Computed properties of Ga2Al2P3Sb (Pm)

The starting structure is that of GaP (F-43m), with 1/2 of the Ga replaced by Al and 1/4 of the P replaced by Sb in one ordered arrangement.

Method
r2SCAN: meta-GGA DFT (VASP), gave the structure
G0W0@PBE: many-body GW (VASP), at the r2SCAN geometry
PBEsol: plane-wave DFT (VASP), relaxed for itself

Computing times, on virtual CPUs of a shared Intel Xeon server
Method | k-points | One run
r2SCAN (VASP) | 5×7×3 | 3.6 min on 1 CPU
PBEsol (VASP) | 5×7×3 | 90 s on 1 CPU
rSCAN (VASP) | 5×7×3 | 5.6 min on 1 CPU
HSE06 (VASP) | 3×4×2 | 5.1 min on 2 CPUs
G0W0@PBE (VASP) | 2×3×2 | 11 min on 12 CPUs
One run is the wall time to compute the 8-atom cell from scratch, at fixed geometry with those k-points, plus any analysis of its bands, orbitals and charges, which differs between methods.

The G0W0@PBE gap is rough, as its k-mesh is coarse. The formation energy's elemental references include orthorhombic P.

Structure
The crystal is monoclinic (Pm). Its primitive cell in extended XYZ format, in Å:
8
Lattice="5.621 0 0.0059 0 3.9797 0 0.0084 0 7.9731" pbc="T T T"
Al 0.091 0 4.152
Al 2.885 1.99 5.985
P 4.222 0 5.981
P 1.417 1.99 4.081
P 1.413 1.99 7.881
Ga 0.075 0 7.819
Ga 2.586 1.99 1.984
Sb 4.217 0 1.999

Properties
Band gap (eV): r2SCAN gives 0.83, G0W0@PBE gives 1.15, PBEsol gives 0.45
Formation energy (eV/atom): r2SCAN gives −0.498, PBEsol gives −0.362
Volume per atom (Å³): r2SCAN gives 22.29, PBEsol gives 22.18

In r2SCAN the gap is indirect; the valence edge is mainly Sb p and Ga p.

Stability
At 0 K, r2SCAN finds no imaginary vibration at the zone centre.